Crystal record: Nb8Co3Cu (C222)

Nb8Co3Cu was built from Zr8Co3Cu (C222) by replacing Zr by Nb.

Structure relaxed by r2SCAN in the program VASP. Relaxed separately: PBEsol (GPAW) and the machine-learned potential PET-OMat-S.

Computing times, on virtual CPUs of a shared Intel Xeon server
Method | k-points | One run
r2SCAN (VASP) | 7×7×3 | not given
r2SCAN (GPAW) | 7×7×3 | 5.7 min on 8 CPUs
PBEsol (GPAW) | 7×7×3 | 2.5 min on 8 CPUs
PET-OMat-S | n/a | under 1 s on 1 CPU
One run is the wall time to compute the 12-atom cell from scratch, at fixed geometry with those k-points, plus any analysis of its bands, orbitals and charges, which differs between methods.

The properties listed below are for a state with no moment on Co. The density of states is a broadened average over interpolated bands, and can be 20% or more from the value at the Fermi level itself.

The crystal is orthorhombic, C222 (No. 21), with a = 4.940 Å, b = 8.711 Å, c = 8.669 Å. Its sites are Co 2a (0, 0, 0), 2b (0, 1/2, 0), 2c (0, 1/2, 1/2); Cu 2d (0, 0, 1/2); Nb 4k (1/4, 1/4, 0.592), 4k (1/4, 3/4, 0.090), 8l (0.252, 0.091, 0.246).

Method | Formation energy (eV/atom) | Volume per atom (Å³) | Bulk modulus (GPa) | Density of states within 0.4 eV of E_F (states/eV per atom)
r2SCAN | −0.055 | 15.54 | n/a | 0.98
PBEsol | −0.122 | 15.21 | n/a | 1.04
PET-OMat-S | −0.089 | 15.80 | 190 | n/a

It has no band gap in r2SCAN, and the states at the Fermi level are mainly Nb d and Co d.

At 0 K, PET-OMat-S finds no imaginary vibration in a supercell of 48 atoms.